Relaxed structures: SbAs

Films of SbAs with (11-20) faces were cut to different thicknesses. Each has the bulk's composition, and bare surfaces. The in-plane lattice was held at the bulk's, and all atoms relaxed.

The (11-20) surface of SbAs (R3m), 4.0 Å film, relaxed in LDA (Quantum ESPRESSO):
4
Lattice="5.8157 -0.0087 0 -0.2112 4.1832 0 0 0 15.0206" pbc="T T F"
Sb 4.276 4.173 6.435
As 1.329 0.002 6.917
As 4.131 2.089 8.103
Sb 1.474 2.085 8.586

The (11-20) surface of SbAs (R3m), 6.1 Å film, relaxed in LDA (Quantum ESPRESSO):
6
Lattice="5.8157 -0.0087 0 -0.2112 4.1832 0 0 0 17.0411" pbc="T T F"
As 1.247 0.057 6.634
Sb 4.374 4.124 6.616
As 4.173 2.041 8.521
Sb 1.4 2.121 8.521
As 1.247 0.057 10.407
Sb 4.374 4.124 10.425

The (11-20) surface of SbAs (R3m), 8.1 Å film, relaxed in LDA (Quantum ESPRESSO):
8
Lattice="5.8157 -0.0087 0 -0.2112 4.1832 0 0 0 19.0617" pbc="T T F"
As 1.318 0.011 6.451
Sb 4.303 4.167 6.799
Sb 1.453 2.08 8.167
As 4.135 2.09 8.499
As 1.333 0.003 10.563
Sb 4.255 4.168 10.895
Sb 1.501 2.08 12.263
As 4.12 2.099 12.611

The (11-20) surface of SbAs (R3m), 10.1 Å film, relaxed in LDA (Quantum ESPRESSO):
10
Lattice="5.8157 -0.0087 0 -0.2112 4.1832 0 0 0 21.0823" pbc="T T F"
Sb 4.342 4.13 6.637
As 1.289 0.053 6.653
Sb 1.426 2.114 8.445
As 4.159 2.055 8.442
As 1.263 0.057 10.541
Sb 4.327 4.11 10.541
Sb 1.426 2.114 12.637
As 4.159 2.055 12.64
As 1.289 0.053 14.429
Sb 4.342 4.13 14.445
